Relaxed structures: La2FeAlO6

Biaxial strain was applied to La2FeAlO6 in the (001) plane. Positive strain is tensile. The atoms and the rest of the lattice relaxed, so that the only stress is the imposed one.

La2FeAlO6 (I4/m), spin-polarized, not the ground state, relaxed in HISS:
{"group": "I4/m", "cell": {"a": 5.414, "c": 7.74}, "sites": [["Al", "2a", 0, 0, 0], ["Fe", "2b", 0, 0, 0.5], ["La", "4d", 0, 0.5, 0.25], ["O", "4e", 0, 0, 0.2439], ["O", "8h", 0.1987, 0.2886, 0]]}

La2FeAlO6 (I4/m), -1.5% biaxial strain in the (001) plane, spin-polarized, not the ground state, relaxed in HSE06:
{"group": "I4/m", "cell": {"a": 5.349, "c": 7.851}, "sites": [["Al", "2a", 0, 0, 0], ["Fe", "2b", 0, 0, 0.5], ["La", "4d", 0, 0.5, 0.25], ["O", "4e", 0, 0, 0.2437], ["O", "8h", 0.1951, 0.2918, 0]]}

La2FeAlO6 (I4/m), -1.5% biaxial strain in the (001) plane, spin-polarized, not the ground state, relaxed in PBEsol:
{"group": "I4/m", "cell": {"a": 5.331, "c": 7.852}, "sites": [["Al", "2a", 0, 0, 0], ["Fe", "2b", 0, 0, 0.5], ["La", "4d", 0, 0.5, 0.25], ["O", "4e", 0, 0, 0.2432], ["O", "8h", 0.1926, 0.2945, 0]]}

La2FeAlO6 (I4/m), -1.5% biaxial strain in the (001) plane, spin-polarized, not the ground state, relaxed in r2SCAN:
{"group": "I4/m", "cell": {"a": 5.36, "c": 7.876}, "sites": [["Al", "2a", 0, 0, 0], ["Fe", "2b", 0, 0, 0.5], ["La", "4d", 0, 0.5, 0.25], ["O", "4e", 0, 0, 0.2432], ["O", "8h", 0.1961, 0.2903, 0]]}

La2FeAlO6 (I4/m), -1.5% biaxial strain in the (001) plane, spin-polarized, not the ground state, relaxed in r2SCAN+rVV10:
{"group": "I4/m", "cell": {"a": 5.343, "c": 7.858}, "sites": [["Al", "2a", 0, 0, 0], ["Fe", "2b", 0, 0, 0.5], ["La", "4d", 0, 0.5, 0.25], ["O", "4e", 0, 0, 0.2432], ["O", "8h", 0.1966, 0.2899, 0]]}

La2FeAlO6 (I4/m), -1.5% biaxial strain in the (001) plane, spin-polarized, not the ground state, relaxed in HISS:
{"group": "I4/m", "cell": {"a": 5.333, "c": 7.832}, "sites": [["Al", "2a", 0, 0, 0], ["Fe", "2b", 0, 0, 0.5], ["La", "4d", 0, 0.5, 0.25], ["O", "4e", 0, 0, 0.2439], ["O", "8h", 0.1975, 0.2895, 0]]}

La2FeAlO6 (I4/m), +1.5% biaxial strain in the (001) plane, spin-polarized, not the ground state, relaxed in HSE06:
{"group": "I4/m", "cell": {"a": 5.511, "c": 7.674}, "sites": [["Al", "2a", 0, 0, 0], ["Fe", "2b", 0, 0, 0.5], ["La", "4d", 0, 0.5, 0.25], ["O", "4e", 0, 0, 0.244], ["O", "8h", 0.1959, 0.2908, 0]]}

La2FeAlO6 (I4/m), +1.5% biaxial strain in the (001) plane, spin-polarized, not the ground state, relaxed in PBEsol:
{"group": "I4/m", "cell": {"a": 5.494, "c": 7.67}, "sites": [["Al", "2a", 0, 0, 0], ["Fe", "2b", 0, 0, 0.5], ["La", "4d", 0, 0.5, 0.25], ["O", "4e", 0, 0, 0.2443], ["O", "8h", 0.1933, 0.2926, 0]]}

La2FeAlO6 (I4/m), +1.5% biaxial strain in the (001) plane, spin-polarized, not the ground state, relaxed in r2SCAN:
{"group": "I4/m", "cell": {"a": 5.524, "c": 7.693}, "sites": [["Al", "2a", 0, 0, 0], ["Fe", "2b", 0, 0, 0.5], ["La", "4d", 0, 0.5, 0.25], ["O", "4e", 0, 0, 0.2439], ["O", "8h", 0.197, 0.2888, 0]]}

La2FeAlO6 (I4/m), +1.5% biaxial strain in the (001) plane, spin-polarized, not the ground state, relaxed in r2SCAN+rVV10:
{"group": "I4/m", "cell": {"a": 5.506, "c": 7.677}, "sites": [["Al", "2a", 0, 0, 0], ["Fe", "2b", 0, 0, 0.5], ["La", "4d", 0, 0.5, 0.25], ["O", "4e", 0, 0, 0.2438], ["O", "8h", 0.198, 0.2879, 0]]}

La2FeAlO6 (I4/m), +1.5% biaxial strain in the (001) plane, spin-polarized, not the ground state, relaxed in HISS:
{"group": "I4/m", "cell": {"a": 5.495, "c": 7.655}, "sites": [["Al", "2a", 0, 0, 0], ["Fe", "2b", 0, 0, 0.5], ["La", "4d", 0, 0.5, 0.25], ["O", "4e", 0, 0, 0.244], ["O", "8h", 0.1989, 0.2884, 0]]}

La2FeAlO6 (I4/m), +3% biaxial strain in the (001) plane, spin-polarized, not the ground state, relaxed in HSE06:
{"group": "I4/m", "cell": {"a": 5.593, "c": 7.597}, "sites": [["Al", "2a", 0, 0, 0], ["Fe", "2b", 0, 0, 0.5], ["La", "4d", 0, 0.5, 0.25], ["O", "4e", 0, 0, 0.2442], ["O", "8h", 0.1951, 0.2914, 0]]}

La2FeAlO6 (I4/m), +3% biaxial strain in the (001) plane, spin-polarized, not the ground state, relaxed in PBEsol:
{"group": "I4/m", "cell": {"a": 5.575, "c": 7.59}, "sites": [["Al", "2a", 0, 0, 0], ["Fe", "2b", 0, 0, 0.5], ["La", "4d", 0, 0.5, 0.25], ["O", "4e", 0, 0, 0.2449], ["O", "8h", 0.1924, 0.2925, 0]]}

La2FeAlO6 (I4/m), +3% biaxial strain in the (001) plane, spin-polarized, not the ground state, relaxed in r2SCAN:
{"group": "I4/m", "cell": {"a": 5.605, "c": 7.614}, "sites": [["Al", "2a", 0, 0, 0], ["Fe", "2b", 0, 0, 0.5], ["La", "4d", 0, 0.5, 0.25], ["O", "4e", 0, 0, 0.2442], ["O", "8h", 0.1962, 0.289, 0]]}

La2FeAlO6 (I4/m), +3% biaxial strain in the (001) plane, spin-polarized, not the ground state, relaxed in r2SCAN+rVV10:
{"group": "I4/m", "cell": {"a": 5.587, "c": 7.599}, "sites": [["Al", "2a", 0, 0, 0], ["Fe", "2b", 0, 0, 0.5], ["La", "4d", 0, 0.5, 0.25], ["O", "4e", 0, 0, 0.2441], ["O", "8h", 0.1974, 0.288, 0]]}

La2FeAlO6 (I4/m), +3% biaxial strain in the (001) plane, spin-polarized, not the ground state, relaxed in HISS:
{"group": "I4/m", "cell": {"a": 5.577, "c": 7.578}, "sites": [["Al", "2a", 0, 0, 0], ["Fe", "2b", 0, 0, 0.5], ["La", "4d", 0, 0.5, 0.25], ["O", "4e", 0, 0, 0.244], ["O", "8h", 0.1984, 0.2889, 0]]}

La2FeAlO6 (I4/m), +3% biaxial strain in the (001) plane, other dimensions held, spin-polarized, not the ground state, relaxed in HSE06:
{"group": "I4/m", "cell": {"a": 5.593, "c": 7.759}, "sites": [["Al", "2a", 0, 0, 0], ["Fe", "2b", 0, 0, 0.5], ["La", "4d", 0, 0.5, 0.25], ["O", "4e", 0, 0, 0.2442], ["O", "8h", 0.193, 0.2937, 0]]}

La2FeAlO6 (I4/m), +3% biaxial strain in the (001) plane, other dimensions held, spin-polarized, not the ground state, relaxed in PBEsol:
{"group": "I4/m", "cell": {"a": 5.575, "c": 7.757}, "sites": [["Al", "2a", 0, 0, 0], ["Fe", "2b", 0, 0, 0.5], ["La", "4d", 0, 0.5, 0.25], ["O", "4e", 0, 0, 0.2446], ["O", "8h", 0.1901, 0.2952, 0]]}

La2FeAlO6 (I4/m), +3% biaxial strain in the (001) plane, other dimensions held, spin-polarized, not the ground state, relaxed in r2SCAN:
{"group": "I4/m", "cell": {"a": 5.605, "c": 7.781}, "sites": [["Al", "2a", 0, 0, 0], ["Fe", "2b", 0, 0, 0.5], ["La", "4d", 0, 0.5, 0.25], ["O", "4e", 0, 0, 0.2441], ["O", "8h", 0.1939, 0.2915, 0]]}

La2FeAlO6 (I4/m), +3% biaxial strain in the (001) plane, other dimensions held, spin-polarized, not the ground state, relaxed in r2SCAN+rVV10:
{"group": "I4/m", "cell": {"a": 5.587, "c": 7.764}, "sites": [["Al", "2a", 0, 0, 0], ["Fe", "2b", 0, 0, 0.5], ["La", "4d", 0, 0.5, 0.25], ["O", "4e", 0, 0, 0.244], ["O", "8h", 0.1949, 0.2907, 0]]}

La2FeAlO6 (I4/m), +3% biaxial strain in the (001) plane, other dimensions held, spin-polarized, not the ground state, relaxed in HISS:
{"group": "I4/m", "cell": {"a": 5.577, "c": 7.739}, "sites": [["Al", "2a", 0, 0, 0], ["Fe", "2b", 0, 0, 0.5], ["La", "4d", 0, 0.5, 0.25], ["O", "4e", 0, 0, 0.2441], ["O", "8h", 0.1959, 0.2914, 0]]}
